Na3Eu3Sb2Bi (P-62m)

Na3Eu3Sb2Bi was built from Na3Sr3Sb2Bi (P-62m) by replacing Sr by Eu.

The geometry is from PBEsol (VASP, 520 eV cutoff) under symmetry constraints. Values from the hybrid HSE06 (VASP), the machine-learned potential PET-OMat-S and the hybrid revM06 (VASP) follow a separate relaxation.

Computing times, on virtual CPUs of a shared AMD EPYC server
Method | k-points | One run
PBEsol (VASP) | 3×3×5 | 5.1 min on 6 CPUs
revM06 (VASP) | 2×2×3 | 17 min on 16 CPUs
HSE06 (VASP) | 2×2×3 | 15 min on 16 CPUs
PET-OMat-S | n/a | under 1 s on 1 CPU
One run is the wall time to compute the 9-atom cell from scratch, at fixed geometry with those k-points, plus any analysis of its bands, orbitals and charges, which differs between methods. Semilocal runs correct the energies, forces and stresses of revM06 (VASP) and HSE06 (VASP) for a coarse k-mesh, and a single run's time leaves them out.

Spin-orbit coupling is left out of the properties listed below, though the crystal holds Bi and Sb. PBEsol: Without U the 4f levels lie too near the Fermi level. HSE06: An open 4f shell can settle in one of several states. revM06: This functional is sensitive to the grids and potentials, which mostly move a gap by under 0.2 eV, but at times by about 0.5 eV; an open 4f shell can settle in one of several states. revM06 is a global hybrid meta-GGA of the Minnesota family, with many parameters that were fitted to molecules. revM06 typically makes a semiconductor's gap 1.3 eV too wide. The HSE06 k-mesh is coarse, which can put its gap about 0.1 eV off. The spins were started parallel, and another order may lie lower.

Hexagonal, P-62m (No. 189), with a = 8.001 Å, c = 4.790 Å
Na 3f (0, 0.2439, 0)
Eu 3g (0, 0.5751, 1/2)
Sb 2c (1/3, 2/3, 0)
Bi 1b (0, 0, 1/2)

Property | Method and value
Band gap (eV) | PBEsol gives 0.00, HSE06 gives 0.80, revM06 gives 2.20
Formation energy (eV/atom) | PBEsol gives −0.763, HSE06 gives −0.927, PET-OMat-S gives −0.769
Spin moment per atom (μB) | PBEsol gives 2.33, HSE06 gives 2.33, revM06 gives 2.33
Volume per atom (Å³) | PBEsol gives 29.50, HSE06 gives 31.44, PET-OMat-S gives 31.39, revM06 gives 30.87
Bulk modulus (GPa) | PET-OMat-S gives 29
Harmonic-mean electron mass (m_e) | HSE06 gives 0.145
Harmonic-mean hole mass (m_e) | HSE06 gives 0.20

It has no band gap in PBEsol.

At 0 K, PET-OMat-S finds no imaginary vibration in a supercell of 72 atoms.